Relaxed structures: W2CuAl5

In strained W2CuAl5, one Cu atom in 4 was replaced by Li or Ni. All runs used one cell of 32 atoms, in which the atoms and the lattice normal to the strained plane relaxed.

W2CuAl5 (Cmmm), under +1.6% of biaxial strain in the (110) plane, relaxed in PBE (VASP):
{"group": "Cmmm", "cell": {"a": 5.33, "b": 5.435, "c": 8.382}, "sites": [["Al", "2b", 0, 0.5, 0], ["Al", "8m", 0.25, 0.25, 0.2613], ["Cu", "2d", 0, 0, 0.5], ["W", "2a", 0, 0, 0], ["W", "2c", 0, 0.5, 0.5]]}

Li substituting for Cu in W2CuAl5 (Cmmm), under +1.6% of biaxial strain in the (110) plane, 1 in 4, relaxed in PBE (VASP):
{"group": "Fmmm", "cell": {"a": 10.662, "b": 10.869, "c": 16.764}, "sites": [["Al", "8c", 0, 0.25, 0.25], ["Al", "8d", 0.25, 0, 0.25], ["Al", "32p", 0.1249, 0.1248, 0.1194], ["Al", "32p", 0.1253, 0.1254, 0.3807], ["Cu", "4a", 0, 0, 0], ["Cu", "8e", 0.25, 0.25, 0], ["Li", "4b", 0, 0, 0.5], ["W", "8f", 0.25, 0.25, 0.25], ["W", "8g", 0.25, 0, 0.5], ["W", "8h", 0, 0.2497, 0], ["W", "8i", 0, 0, 0.25]]}

Ni substituting for Cu in W2CuAl5 (Cmmm), under +1.6% of biaxial strain in the (110) plane, 1 in 4, relaxed in PBE (VASP):
{"group": "Fmmm", "cell": {"a": 10.638, "b": 10.869, "c": 16.764}, "sites": [["Al", "8c", 0, 0.25, 0.25], ["Al", "8d", 0.25, 0, 0.25], ["Al", "32p", 0.1238, 0.1238, 0.3816], ["Al", "32p", 0.1255, 0.1255, 0.1196], ["Cu", "4a", 0, 0, 0], ["Cu", "8e", 0.25, 0.25, 0], ["Ni", "4b", 0, 0, 0.5], ["W", "8f", 0.25, 0.25, 0.25], ["W", "8g", 0.2496, 0, 0.5], ["W", "8h", 0, 0.2497, 0], ["W", "8i", 0, 0, 0.2499]]}
